Relaxed structures: Mg2C3

Hydrostatic pressure was applied to Mg2C3. The atoms and the lattice relaxed at each pressure.

Mg2C3 (Pnnm), relaxed in AM05 (VASP):
{"group": "Pnnm", "cell": {"a": 5.27, "b": 6.403, "c": 3.715}, "sites": [["C", "2a", 0, 0, 0], ["C", "4g", 0.2077, 0.8821, 0], ["Mg", "4g", 0.1088, 0.7087, 0.5]]}

Mg2C3 (Pnnm), relaxed in r2SCAN+rVV10 (VASP):
{"group": "Pnnm", "cell": {"a": 5.256, "b": 6.375, "c": 3.699}, "sites": [["C", "2a", 0, 0, 0], ["C", "4g", 0.208, 0.8826, 0], ["Mg", "4g", 0.1086, 0.7089, 0.5]]}

Mg2C3 (Pnnm), at 3 GPa, relaxed in HSE06 (VASP):
{"group": "Pnnm", "cell": {"a": 5.234, "b": 6.328, "c": 3.668}, "sites": [["C", "2a", 0, 0, 0], ["C", "4g", 0.208, 0.883, 0], ["Mg", "4g", 0.1076, 0.7089, 0.5]]}

Mg2C3 (Pnnm), at 3 GPa, relaxed in PBEsol (GPAW):
{"group": "Pnnm", "cell": {"a": 5.238, "b": 6.323, "c": 3.657}, "sites": [["C", "2a", 0, 0, 0], ["C", "4g", 0.2097, 0.8826, 0], ["Mg", "4g", 0.1091, 0.7088, 0.5]]}

Mg2C3 (Pnnm), at 3 GPa, relaxed in r2SCAN (VASP):
{"group": "Pnnm", "cell": {"a": 5.228, "b": 6.325, "c": 3.663}, "sites": [["C", "2a", 0, 0, 0], ["C", "4g", 0.2092, 0.8828, 0], ["Mg", "4g", 0.1091, 0.7089, 0.5]]}

Mg2C3 (Pnnm), at 3 GPa, relaxed in r2SCAN+rVV10 (VASP):
{"group": "Pnnm", "cell": {"a": 5.225, "b": 6.31, "c": 3.652}, "sites": [["C", "2a", 0, 0, 0], ["C", "4g", 0.2097, 0.8829, 0], ["Mg", "4g", 0.1091, 0.709, 0.5]]}

Mg2C3 (Pnnm), at 6 GPa, relaxed in HSE06 (VASP):
{"group": "Pnnm", "cell": {"a": 5.206, "b": 6.27, "c": 3.623}, "sites": [["C", "2a", 0, 0, 0], ["C", "4g", 0.2095, 0.8833, 0], ["Mg", "4g", 0.108, 0.7089, 0.5]]}

Mg2C3 (Pnnm), at 6 GPa, relaxed in PBEsol (GPAW):
{"group": "Pnnm", "cell": {"a": 5.211, "b": 6.264, "c": 3.611}, "sites": [["C", "2a", 0, 0, 0], ["C", "4g", 0.2114, 0.8829, 0], ["Mg", "4g", 0.1093, 0.7089, 0.5]]}

Mg2C3 (Pnnm), at 6 GPa, relaxed in r2SCAN (VASP):
{"group": "Pnnm", "cell": {"a": 5.201, "b": 6.266, "c": 3.62}, "sites": [["C", "2a", 0, 0, 0], ["C", "4g", 0.2108, 0.8831, 0], ["Mg", "4g", 0.1094, 0.7091, 0.5]]}

Mg2C3 (Pnnm), at 6 GPa, relaxed in r2SCAN+rVV10 (VASP):
{"group": "Pnnm", "cell": {"a": 5.199, "b": 6.254, "c": 3.608}, "sites": [["C", "2a", 0, 0, 0], ["C", "4g", 0.2112, 0.8832, 0], ["Mg", "4g", 0.1093, 0.7091, 0.5]]}

Mg2C3 (Pnnm), at 12 GPa, relaxed in HSE06 (VASP):
{"group": "Pnnm", "cell": {"a": 5.159, "b": 6.172, "c": 3.546}, "sites": [["C", "2a", 0, 0, 0], ["C", "4g", 0.2122, 0.8839, 0], ["Mg", "4g", 0.1085, 0.709, 0.5]]}

Mg2C3 (Pnnm), at 12 GPa, relaxed in PBEsol (GPAW):
{"group": "Pnnm", "cell": {"a": 5.164, "b": 6.164, "c": 3.53}, "sites": [["C", "2a", 0, 0, 0], ["C", "4g", 0.2142, 0.8838, 0], ["Mg", "4g", 0.1094, 0.7091, 0.5]]}

Mg2C3 (Pnnm), at 12 GPa, relaxed in r2SCAN (VASP):
{"group": "Pnnm", "cell": {"a": 5.155, "b": 6.167, "c": 3.543}, "sites": [["C", "2a", 0, 0, 0], ["C", "4g", 0.2135, 0.8839, 0], ["Mg", "4g", 0.1096, 0.7093, 0.5]]}

Mg2C3 (Pnnm), at 12 GPa, relaxed in AM05 (VASP):
{"group": "Pnnm", "cell": {"a": 5.164, "b": 6.17, "c": 3.536}, "sites": [["C", "2a", 0, 0, 0], ["C", "4g", 0.2142, 0.8838, 0], ["Mg", "4g", 0.1097, 0.7092, 0.5]]}

Mg2C3 (Pnnm), at 12 GPa, relaxed in r2SCAN+rVV10 (VASP):
{"group": "Pnnm", "cell": {"a": 5.152, "b": 6.158, "c": 3.532}, "sites": [["C", "2a", 0, 0, 0], ["C", "4g", 0.2139, 0.884, 0], ["Mg", "4g", 0.1096, 0.7093, 0.5]]}
